Trigonal MnFePd from first principles

MnFePd was modelled from MnFeCo (P3m1; itself made from Fe by substitution) by replacing Co by Pd.

Structure relaxed by LDA in the program VASP. Relaxed separately: the machine-learned potential SevenNet-0.

Computing times, on virtual CPUs of a shared server
Method | k-points | One run
LDA (VASP) | 18×18×7 | 2.4 min on 1 CPU
SevenNet-0 | n/a | under 1 s on 1 CPU
One run is the wall time to compute the 3-atom cell from scratch, at fixed geometry with those k-points, plus any analysis of its bands, orbitals and charges, which differs between methods.

The density of states is a broadened average over interpolated bands, and can be 20% or more from the value at the Fermi level itself. The properties listed below are for a state with no moment on Fe or Mn. The formation energy's elemental references include antiferromagnetic fcc Mn. The Fermi velocity is from interpolated bands, which at times puts it 10 to 20% too low.

Property | LDA | SevenNet-0
Formation energy (eV/atom) | 0.081 | 0.014
Volume per atom (Å³) | 11.44 | 12.71
Bulk modulus (GPa) | n/a | 194
Density of states at E_F (states/eV per atom) | 1.24 | n/a
Mean Fermi velocity (10⁵ m/s) | 3.2 | n/a

It has no band gap in LDA, and the states at the Fermi level are mainly Fe d and Mn d.

At 0 K, SevenNet-0 finds no imaginary vibration in a supercell of 48 atoms. In LDA it is unstable against its elements.

The crystal is trigonal (P3m1). Its primitive cell in JSON:
{"lattice_angstrom": [[2.5337, 0.0, 0.0], [-1.2668, 2.1942, 0.0], [0.0, 0.0, 6.1707]], "species": ["Mn", "Fe", "Pd"], "fractional": [[0.3333, 0.6667, 0.3559], [0.6667, 0.3333, 0.644], [0.0, 0.0, 0.0001]]}